Relaxed structures: Eu4Ag3InAs4

Hydrostatic pressure was applied to Eu4Ag3InAs4. The atoms and the lattice relaxed at each pressure.

Eu4Ag3InAs4 (P-6m2), at 1 GPa, spin-polarized, relaxed in LDA (VASP):
{"group": "P-6m2", "cell": {"a": 4.457, "c": 15.165}, "sites": [["Ag", "1b", 0, 0, 0.5], ["Ag", "2h", "1/3", "2/3", 0.2507], ["As", "1c", "1/3", "2/3", 0], ["As", "1d", "1/3", "2/3", 0.5], ["As", "2g", 0, 0, 0.2591], ["Eu", "2i", "2/3", "1/3", 0.1325], ["Eu", "2i", "2/3", "1/3", 0.3771], ["In", "1a", 0, 0, 0]]}

Eu4Ag3InAs4 (P-6m2), at 1.5 GPa, spin-polarized, relaxed in LDA (VASP):
{"group": "P-6m2", "cell": {"a": 4.455, "c": 15.052}, "sites": [["Ag", "1b", 0, 0, 0.5], ["Ag", "2h", "1/3", "2/3", 0.2507], ["As", "1c", "1/3", "2/3", 0], ["As", "1d", "1/3", "2/3", 0.5], ["As", "2g", 0, 0, 0.2588], ["Eu", "2i", "2/3", "1/3", 0.1324], ["Eu", "2i", "2/3", "1/3", 0.3771], ["In", "1a", 0, 0, 0]]}
